Relaxed structures: CuSbS2

In CuSbS2, one Sb atom in 8 was replaced by Sn or Pb. All runs used one cell of 32 atoms, in which the atoms and the lattice relaxed.

CuSbS2 (Pnma), relaxed in PBE (VASP):
{"group": "Pnma", "cell": {"a": 6.134, "b": 3.835, "c": 14.492}, "sites": [["Cu", "4c", 0.2473, 0.25, 0.8284], ["S", "4c", 0.1273, 0.75, 0.1778], ["S", "4c", 0.1283, 0.25, 0.4031], ["Sb", "4c", 0.2316, 0.25, 0.0632]]}

Sn substituting for Sb in CuSbS2 (Pnma), 1 in 8, relaxed in PBE (VASP):
32
Lattice="-6.1496 3.8486 -0.0186 6.1496 3.8486 0.0186 -0.0441 -3.8486 -14.4411" pbc="T T T"
Sb -1.439 -0.965 -13.548
Sb -1.439 2.89 -13.548
S 2.307 -0.976 -12.965
S -3.842 -0.948 -12.984
Cu -4.609 0.962 -11.97
Cu 1.529 0.962 -11.985
S -0.772 0.962 -11.872
S 5.393 0.962 -11.878
S -3.857 0.962 -9.78
S 2.289 0.962 -9.778
Cu -1.557 0.962 -9.706
Cu 4.587 0.962 -9.709
S -0.803 -0.97 -8.637
S -0.803 2.894 -8.637
Sb 1.627 -0.958 -8.124
Sb 1.627 2.882 -8.124
Sb -1.701 0.962 -6.32
Sb -1.681 4.811 -6.298
S 0.737 0.962 -5.844
S 0.744 4.811 -5.789
Cu -4.64 2.906 -4.777
Cu 1.51 2.866 -4.758
S -2.345 2.875 -4.655
S 3.805 2.898 -4.637
S -5.408 2.912 -2.612
S 0.741 2.861 -2.594
Cu -1.552 2.836 -2.461
Cu 4.597 2.937 -2.443
S -2.31 4.811 -1.485
S 3.846 4.811 -1.311
Sb 1.386 0.962 -1.044
Sn 1.325 4.811 -0.785

Pb substituting for Sb in CuSbS2 (Pnma), 1 in 8, relaxed in PBE (VASP):
32
Lattice="-6.1634 3.8549 -0.0154 6.1634 3.8549 0.0154 -0.0364 -3.8549 -14.5411" pbc="T T T"
Sb -1.475 -0.983 -13.602
Sb -1.475 2.911 -13.602
S -3.861 -0.963 -13.014
S 2.302 -0.964 -12.999
Cu -4.615 0.964 -12.032
Cu 1.524 0.964 -11.985
S -0.777 0.964 -11.935
S 5.41 0.964 -11.949
S -3.858 0.964 -9.84
Cu -1.554 0.964 -9.762
S 2.313 0.964 -9.813
Cu 4.615 0.964 -9.771
S -0.795 -0.972 -8.702
S -0.795 2.9 -8.702
Sb 1.633 -0.965 -8.178
Sb 1.633 2.893 -8.178
Sb -1.696 0.964 -6.372
Sb -1.67 4.819 -6.336
S 0.753 0.964 -5.932
S 0.758 4.819 -5.844
Cu -4.632 2.919 -4.844
Cu 1.531 2.864 -4.829
S -2.337 2.875 -4.701
S 3.827 2.907 -4.686
S 0.74 2.838 -2.68
S -5.424 2.944 -2.696
Cu -1.552 2.835 -2.486
Cu 4.612 2.947 -2.471
S -2.319 4.819 -1.532
S 3.932 4.819 -1.291
Sb 1.373 0.964 -1.151
Pb 1.296 4.819 -0.741
